Relaxed structures: Ga2AlP2Sb

Films of Ga2AlP2Sb with (11-20) faces were cut to different thicknesses. Each has the bulk's composition, and bare surfaces. Indices refer to the conventional cell of the ordered crystal (P3m1). The in-plane lattice was held at the bulk's, and all atoms relaxed.

The (11-20) surface of Ga2AlP2Sb (P3m1), 4.0 Å film, relaxed in PBEsol (VASP):
12
Lattice="9.8409 0 0 0 6.9468 0 0 0 15.0053" pbc="T T F"
Sb 8.904 1.334 5.977
P 2.366 3.701 6.415
P 5.559 5.938 6.453
Ga 6.592 0.952 7.186
Ga 0.222 3.33 7.239
Al 3.42 5.586 7.311
Al 3.42 2.112 7.694
Ga 6.592 4.425 7.82
Ga 0.222 6.803 7.766
P 2.366 0.228 8.59
P 5.559 2.464 8.552
Sb 8.904 4.807 9.029

The (11-20) surface of Ga2AlP2Sb (P3m1), 6.0 Å film, relaxed in PBEsol (VASP):
18
Lattice="9.8409 0 0 0 6.9468 0 0 0 17.0107" pbc="T T F"
Sb 9.039 1.061 6.029
P 2.577 3.484 6.41
P 5.629 5.812 6.399
Ga 0.288 3.314 6.772
Ga 6.542 0.962 6.91
Al 3.386 5.603 6.981
P 2.395 0.192 8.505
Ga 9.838 0.331 8.505
Al 3.188 2.493 8.505
P 5.592 2.454 8.505
Ga 6.215 4.809 8.505
Sb 8.879 4.822 8.505
Al 3.386 5.603 10.03
Ga 6.542 0.962 10.1
Ga 0.288 3.314 10.239
P 2.577 3.484 10.601
P 5.629 5.812 10.612
Sb 9.039 1.061 10.982

The (11-20) surface of Ga2AlP2Sb (P3m1), 8.0 Å film, relaxed in PBEsol (VASP):
24
Lattice="9.8409 0 0 0 6.9468 0 0 0 19.016" pbc="T T F"
Sb 8.989 1.091 5.893
P 2.571 3.492 6.418
P 5.67 5.791 6.465
Ga 0.296 3.233 6.832
Ga 6.582 0.932 7.033
Al 3.455 5.547 7.129
Ga 0.081 0.203 8.233
Al 3.188 2.432 8.434
Ga 6.318 4.711 8.468
P 2.44 0.139 8.569
P 5.578 2.415 8.562
Sb 8.957 4.747 8.569
Sb 8.957 1.274 10.447
P 2.44 3.613 10.447
Ga 6.318 1.238 10.548
P 5.578 5.889 10.454
Al 3.188 5.906 10.582
Ga 0.081 3.676 10.783
Al 3.455 2.074 11.887
Ga 6.582 4.405 11.983
Ga 0.296 6.706 12.184
P 2.571 0.019 12.598
P 5.67 2.317 12.551
Sb 8.989 4.564 13.123
